Trigonal BaZn2V2O8 from first principles

The starting structure is that of BaBe2P2O8 (P-3m1), with P replaced by V, and Be replaced by Zn.

VASP relaxed the atoms and the lattice in PBE+U, with PBE PAW potentials (O, V_pv, Zn, Ba_sv_GW), a 520 eV cutoff, Gaussian smearing of 0.05 eV, U = 3.25 eV on V d and 5×5×3 k-points along the computed cell's own vectors. r2SCAN was run once at that geometry, with no U, from the same starting spins. The spins are collinear and spin–orbit coupling is left out, so no moment has an orbital part. An atom's moment is the part within a sphere round it, so the atoms' moments needn't add up to the cell's.

Computing times, on virtual CPUs of a shared Intel Xeon server
Method | k-points | Work | Runs | Total CPU time
PBE+U (VASP) | 5×5×3 | 1 cell of 13 atoms, relaxed | 5 | 2.1 h
r2SCAN (VASP) | 5×5×3 | 1 cell of 13 atoms, fixed geometry | 1 | 18 min
A total includes any relaxation, mostly from another method's geometry, and further runs for band edges, spin states, other properties or references, whose cells and meshes can differ.

A machine-learned potential finds that the relaxed structure, once disturbed, distorts and gains about 57 meV per atom or more. The PBE+U formation energy is against the pure elements, each relaxed by the same method but with no U on V. It includes the fitted corrections of Wang et al. (2021) that the Materials Project uses: −0.687 eV for each O and −1.700 eV for each V. In a test on known compounds, such values lay typically 0.05 eV per atom from measured enthalpies, and over 0.18 in one case of ten. It doesn't show whether the crystal is stable against other compounds.

Net spin moment of the 13-atom cell: PBE+U gives 0.00 μB, r2SCAN gives 0.00 μB
Formation energy: PBE+U gives −2.389 eV/atom
Volume: PBE+U gives 18.16 Å³ per atom

In PBE+U the state given has no atom with a moment of 0.1 μB or more, and a gap at the computed k-points. Its spins started with sizes of 3 μB on V. The crystal was first relaxed from a start with parallel spins, and two other patterns of signs were then tried at that geometry. Both ended with much the same moments as the first. An order that wasn't tried may lie lower. The relaxation kept the symmetry of the atoms and their starting spins. Any distortions of under 0.02 Å were then averaged out.

The crystal is trigonal, P-3m1 (No. 164), with a = 5.740 Å, c = 8.275 Å. These and the sites are of the conventional cell, and the computed one has 13 atoms.

Element | Site | Position | Spin moment in PBE+U (μB) | Spin moment in r2SCAN (μB)
O | 2d | 1/3, 2/3, 0.4703 | 0.00 | 0.00
O | 6i | 0.0083, 0.5042, 0.1836 | 0.00 | 0.00
V | 2d | 1/3, 2/3, 0.2634 | 0.00 | 0.00
Zn | 2d | 2/3, 1/3, 0.3005 | 0.00 | 0.00
Ba | 1a | 0, 0, 0 | 0.00 | 0.00